Relaxed structures: CdSnO2

In CdSnO2, every Cd atom was replaced by Mg, Cu, Zn or Ge. Each began in the structure of CdSnO2, and the atoms and the lattice relaxed within its symmetry.

CdSnO2 (P4mm), unstable to distortion according to a learned potential, relaxed in rVV10:
{"group": "P4mm", "cell": {"a": 4.03, "c": 4.417}, "sites": [["Cd", "1b", 0.5, 0.5, 0.7757], ["O", "2c", 0, 0.5, 0.9991], ["Sn", "1a", 0, 0, 0.2261]]}

CuSnO2 (P4mm), relaxed in rVV10:
{"group": "P4mm", "cell": {"a": 3.865, "c": 4.324}, "sites": [["Cu", "1b", 0.5, 0.5, 0.8669], ["O", "2c", 0, 0.5, 0.9504], ["Sn", "1a", 0, 0, 0.2322]]}

MgSnO2 (P4mm), held on the lattice of CdSnO2, relaxed in rVV10:
{"group": "P4mm", "cell": {"a": 4.029, "c": 4.418}, "sites": [["Mg", "1b", 0.5, 0.5, 0.8711], ["O", "2c", 0, 0.5, 0.9623], ["Sn", "1a", 0, 0, 0.2043]]}
